Computed properties of Pb4S3O (Pm)

Pb4S3O was derived from PbO (Pbcm) by replacing 75% of the O by S in an ordered pattern.

The DFT code relaxed the cell in rVV10, with the DFT code's soft PAW datasets, plane waves to 420 eV, Gaussian smearing of 0.1 eV. That geometry also served for r2SCAN.

Computing times, on virtual CPUs of a shared Intel Xeon (Granite Rapids) server
Method | k-points | One run
rVV10 | 6×7×8 | 3.6 min on 2 CPUs
r2SCAN | 6×7×8 | 4.7 min on 1 CPU
One run is the wall time to compute the 8-atom cell from scratch, at fixed geometry with those k-points, plus any analysis of its bands, orbitals and charges, which differs between methods.

An atom moved by 0.9 Å as the cell relaxed, so its bonds may not be those that it was built with. A machine-learned potential finds that this structure, once disturbed, distorts and gains at least 27 meV per atom. Spin-orbit coupling is left out of the properties listed below, though the crystal holds Pb. The formation energy's elemental references include the S8 molecule. The geometry comes from the rVV10 functional, which tends to make lattice constants too large, by up to about 3%.

Property | Method and value
Band gap (eV) | rVV10 gives 0.22, r2SCAN gives 0.41
Formation energy (eV/atom) | rVV10 gives −0.734
Volume per atom (Å³) | rVV10 gives 26.52

The rVV10 gap is so narrow that the bands may be crossed or inverted.

data_Pb4S3O
_symmetry_space_group_name_H-M 'Pm'
_symmetry_Int_Tables_number 6
_cell_length_a 5.993
_cell_length_b 5.884
_cell_length_c 6.017
_cell_angle_alpha 90
_cell_angle_beta 91.01
_cell_angle_gamma 90
loop_
_atom_site_label
_atom_site_fract_x
_atom_site_fract_y
_atom_site_fract_z
S1 0.0042 0.5 0.7303
O1 0.056 0 0.2007
S2 0.5192 0.5 0.2405
S3 0.4853 0 0.7475
Pb1 0.9963 0.5 0.2587
Pb2 0.996 0 0.8189
Pb3 0.5025 0.5 0.7474
Pb4 0.4407 0 0.256